Crystal record: LiPtCoF6 (Cc)

The starting structure is that of LiPdAlF6 (P-31c), with Al replaced by Co, and Pd replaced by Pt.

VASP relaxed the atoms and the lattice in PBE+U, with PBE PAW potentials (Li_sv, F, Co, Pt), a 520 eV cutoff, Gaussian smearing of 0.05 eV, U = 3.32 eV on Co d and 5×5×3 k-points along the computed cell's own vectors. r2SCAN was run once at that geometry, with no U, from the same starting spins. The spins are collinear and spin–orbit coupling is left out, so no moment has an orbital part. An atom's moment is the part within a sphere round it, so the atoms' moments needn't add up to the cell's. In a test, such moments on V to Ni lay typically 0.2 to 0.4 μB from measured ordered moments. In a test, a search of spin orders like the one below ended with antiparallel spins for three in four known antiferromagnets, and with parallel ones for seven in eight ferromagnets.

Computing times, on virtual CPUs of a shared server
Method | k-points | Work | Runs | Total CPU time
PBE+U (VASP) | 5×5×3 | 1 cell of 18 atoms, relaxed | 42 | 42 h
r2SCAN (VASP) | 5×5×3 | 1 cell of 18 atoms, fixed geometry | 1 | 4.6 h
A total includes any relaxation, mostly from another method's geometry, and further runs for band edges, spin states, other properties or references, whose cells and meshes can differ.

The relaxed crystal lies within 0.1 Å of the higher symmetry C2/c. In a test of crystals so near a higher symmetry, about one in twenty had stopped over 1 meV per atom short of its minimum. The PBE+U formation energy is against the pure elements, each relaxed by the same method but with no U on Co. It includes the fitted corrections of Wang et al. (2021) that the Materials Project uses: −0.462 eV for each F and −1.638 eV for each Co. In a test on known compounds, such values lay typically 0.05 eV per atom from measured enthalpies, and over 0.18 in one case of ten. It doesn't show whether the crystal is stable against other compounds.

The crystal is monoclinic (Cc). Its 18-atom cell in JSON:
{"lattice_angstrom": [[5.1518, 0.0, 0.1019], [-2.5759, 4.553, -0.0509], [0.181, 0.0, 9.1353]], "species": ["Li", "Li", "F", "F", "F", "F", "F", "F", "F", "F", "F", "F", "F", "F", "Co", "Co", "Pt", "Pt"], "fractional": [[0.3353, 0.6697, 0.2487], [0.6632, 0.3254, 0.7487], [0.3639, 0.3592, 0.1388], [0.668, 0.991, 0.6274], [0.0022, 0.6359, 0.6388], [0.3205, 0.3064, 0.6216], [0.6767, 0.6895, 0.3751], [0.6746, 0.0041, 0.1274], [0.0117, 0.6887, 0.1216], [0.9993, 0.3681, 0.3619], [0.3242, 0.9914, 0.8705], [0.3303, 0.0037, 0.3705], [0.6288, 0.627, 0.8619], [0.9848, 0.3056, 0.8751], [0.6755, 0.3489, 0.2492], [0.3242, 0.6462, 0.7492], [0.9985, 0.9974, 0.9984], [0.9986, 0.9977, 0.4984]]}

Spin moments in μB, in the same order of atoms:
PBE+U: 0.00 0.00 −0.07 −0.01 0.07 −0.01 0.03 0.01 0.01 0.14 −0.03 0.03 −0.14 −0.03 2.77 −2.77 −0.67 0.67
r2SCAN: 0.00 0.00 0.07 −0.03 −0.07 −0.03 0.03 0.03 0.03 0.07 −0.03 0.03 −0.07 −0.03 2.80 −2.80 0.00 −0.01

Net spin moment of the 18-atom cell: PBE+U gives 0.00 μB, r2SCAN gives 0.00 μB
Formation energy: PBE+U gives −2.139 eV/atom
Volume: PBE+U gives 11.90 Å³ per atom

In PBE+U the state given has antiparallel spins that cancel, and a gap at the computed k-points. Its spins started with sizes of 4 μB on Co. The crystal was first relaxed from a start with parallel spins, and one other pattern of signs was then tried at that geometry. That lay 97 meV per atom of Co below the first state, so it was relaxed in its turn and was taken further. The first had antiparallel spins that don't cancel, with a net moment of 4.00 μB for this cell. An order that wasn't tried may lie lower. While the symmetry was kept, the lowest of these states had partly filled d levels and no gap. So it was relaxed again with no symmetry, which lets the d orbitals fill otherwise. That lowered it by 97 meV per atom, and gave the structure and values here. The orders weren't compared again. Any distortions of under 0.02 Å were then averaged out. The crystal started in the space group P-31c and ended in Cc. That change may belong to this one state at 0 K, and need not be seen in a sample. r2SCAN reached another spin state than PBE+U did.